Monoclinic YSc2N3 from first principles

This crystal was built from YSc2N3 (Immm; itself made from ScN by substitution) by rearranging the Sc and Y atoms into a pattern of space group C2/c.

PBEsol: plane-wave DFT (Quantum ESPRESSO), gave the structure
PET-OMat-S: machine-learned potential, relaxed for itself

Computing times, on virtual CPUs of a shared server
Method | k-points | One run
PBEsol (Quantum ESPRESSO) | 5×5×5 | 2.8 min on 4 CPUs
PET-OMat-S | n/a | under 1 s on 1 CPU
One run is the wall time to compute the 12-atom cell from scratch, at fixed geometry with those k-points, plus any analysis of its bands, orbitals and charges, which differs between methods.

Property | Method and value
Formation energy (eV/atom) | PBEsol gives −1.974, PET-OMat-S gives −1.857
Volume per atom (Å³) | PBEsol gives 12.23, PET-OMat-S gives 12.63
Bulk modulus (GPa) | PET-OMat-S gives 173

It has no band gap in PBEsol.

At 0 K, PET-OMat-S finds no imaginary vibration at the zone centre. In PBEsol another ordering, of space group C2/m, lies 6 meV/atom lower.

data_YSc2N3
_symmetry_space_group_name_H-M 'C2/c'
_symmetry_Int_Tables_number 15
_cell_length_a 5.643
_cell_length_b 9.784
_cell_length_c 5.63
_cell_angle_alpha 90
_cell_angle_beta 109.27
_cell_angle_gamma 90
loop_
_atom_site_label
_atom_site_fract_x
_atom_site_fract_y
_atom_site_fract_z
N1 0.2357 0.088 0.5001
N2 0.25 0.25 0
Sc1 0 0.2468 0.25
Sc2 0 0.0843 0.75
Y1 0 0.5832 0.25

Y has 6 N at 2.31 to 2.37 Å; Sc has 6 N at 2.22 to 2.33 Å.